Relaxed structures: SnSi5CGe5

One point defect at a time was put into SnSi5CGe5: Si vacancy (site 1 of 5); Sn vacancy. The perfect cell has 48 atoms. Its lattice was held, and the atoms relaxed.

A neutral Si vacancy (site 1 of 5) in SnSi5CGe5 (Pmm2), 48-atom cell, relaxed in r2SCAN:
{"group": "Fmm2", "cell": {"a": 7.696, "b": 15.291, "c": 32.968}, "sites": [["C", "8c", 0, 0.1244, 0.7965], ["C", "8c", 0, 0.1248, 0.2961], ["Ge", "8b", 0.25, 0.25, 0.0366], ["Ge", "8b", 0.25, 0.25, 0.2255], ["Ge", "8b", 0.25, 0.25, 0.3683], ["Ge", "8c", 0, 0.101, 0.9536], ["Ge", "8c", 0, 0.125, 0.622], ["Ge", "8c", 0, 0.1264, 0.1208], ["Ge", "8c", 0, 0.1293, 0.4521], ["Ge", "8d", 0.2362, 0, 0.0347], ["Ge", "8d", 0.2463, 0, 0.3668], ["Ge", "8d", 0.2485, 0, 0.225], ["Si", "4a", 0, 0, 0.3244], ["Si", "4a", 0, 0, 0.4949], ["Si", "4a", 0, 0, 0.8257], ["Si", "8c", 0, 0.2383, 0.9941], ["Si", "8c", 0, 0.2479, 0.3257], ["Si", "16e", 0.2474, 0.1232, 0.9104], ["Si", "16e", 0.2478, 0.1233, 0.5792], ["Si", "16e", 0.2493, 0.125, 0.7673], ["Sn", "4a", 0, 0, 0.1734], ["Sn", "4a", 0, 0, 0.6746], ["Sn", "8c", 0, 0.2497, 0.1747]]}

A neutral Si vacancy (site 1 of 5) in SnSi5CGe5 (Pmm2), 48-atom cell, relaxed in PBEsol:
{"group": "Fmm2", "cell": {"a": 7.709, "b": 15.151, "c": 32.973}, "sites": [["C", "8c", 0, 0.1255, 0.7972], ["C", "8c", 0, 0.1257, 0.2967], ["Ge", "8b", 0.25, 0.25, 0.0368], ["Ge", "8b", 0.25, 0.25, 0.2258], ["Ge", "8b", 0.25, 0.25, 0.3684], ["Ge", "8c", 0, 0.0983, 0.955], ["Ge", "8c", 0, 0.1215, 0.6198], ["Ge", "8c", 0, 0.1262, 0.1199], ["Ge", "8c", 0, 0.1269, 0.4527], ["Ge", "8d", 0.2089, 0, 0.0291], ["Ge", "8d", 0.2466, 0, 0.3666], ["Ge", "8d", 0.2474, 0, 0.2266], ["Si", "4a", 0, 0, 0.324], ["Si", "4a", 0, 0, 0.4981], ["Si", "4a", 0, 0, 0.8252], ["Si", "8c", 0, 0.2387, 0.9939], ["Si", "8c", 0, 0.2484, 0.3256], ["Si", "16e", 0.2467, 0.123, 0.911], ["Si", "16e", 0.2495, 0.1257, 0.2694], ["Si", "16e", 0.2497, 0.1188, 0.0775], ["Sn", "4a", 0, 0, 0.1744], ["Sn", "4a", 0, 0, 0.6761], ["Sn", "8c", 0, 0.2482, 0.6742]]}

A neutral Sn vacancy in SnSi5CGe5 (Pmm2), 48-atom cell, relaxed in r2SCAN:
{"group": "Fmm2", "cell": {"a": 7.696, "b": 15.291, "c": 32.968}, "sites": [["C", "8c", 0, 0.1211, 0.2947], ["C", "8c", 0, 0.1278, 0.796], ["Ge", "8b", 0.25, 0.25, 0.0395], ["Ge", "8b", 0.25, 0.25, 0.2249], ["Ge", "8b", 0.25, 0.25, 0.3666], ["Ge", "8c", 0, 0.0876, 0.6229], ["Ge", "8c", 0, 0.1257, 0.453], ["Ge", "8c", 0, 0.1265, 0.9515], ["Ge", "8c", 0, 0.1303, 0.124], ["Ge", "8d", 0.1982, 0, 0.7223], ["Ge", "8d", 0.2423, 0, 0.0365], ["Ge", "8d", 0.2479, 0, 0.3672], ["Si", "4a", 0, 0, 0.3238], ["Si", "4a", 0, 0, 0.4957], ["Si", "4a", 0, 0, 0.8252], ["Si", "4a", 0, 0, 0.9927], ["Si", "8c", 0, 0.2488, 0.8243], ["Si", "8c", 0, 0.2488, 0.9962], ["Si", "16e", 0.2488, 0.1257, 0.4095], ["Si", "16e", 0.2491, 0.122, 0.5813], ["Si", "16e", 0.2494, 0.122, 0.7659], ["Sn", "4a", 0, 0, 0.1774], ["Sn", "8c", 0, 0.2284, 0.6718]]}

A neutral Sn vacancy in SnSi5CGe5 (Pmm2), 48-atom cell, relaxed in PBEsol:
{"group": "Fmm2", "cell": {"a": 7.709, "b": 15.151, "c": 32.973}, "sites": [["C", "8c", 0, 0.1209, 0.2945], ["C", "8c", 0, 0.1274, 0.7956], ["Ge", "8b", 0.25, 0.25, 0.0397], ["Ge", "8b", 0.25, 0.25, 0.2255], ["Ge", "8b", 0.25, 0.25, 0.3655], ["Ge", "8c", 0, 0.0869, 0.6243], ["Ge", "8c", 0, 0.126, 0.4525], ["Ge", "8c", 0, 0.1267, 0.9512], ["Ge", "8c", 0, 0.1292, 0.1244], ["Ge", "8d", 0.1918, 0, 0.7216], ["Ge", "8d", 0.243, 0, 0.0366], ["Ge", "8d", 0.2485, 0, 0.3664], ["Si", "4a", 0, 0, 0.3231], ["Si", "4a", 0, 0, 0.4956], ["Si", "4a", 0, 0, 0.8241], ["Si", "4a", 0, 0, 0.9928], ["Si", "8c", 0, 0.2487, 0.9964], ["Si", "8c", 0, 0.2498, 0.323], ["Si", "16e", 0.2477, 0.122, 0.5821], ["Si", "16e", 0.248, 0.1209, 0.7665], ["Si", "16e", 0.2491, 0.1259, 0.409], ["Sn", "4a", 0, 0, 0.1791], ["Sn", "8c", 0, 0.2292, 0.6725]]}
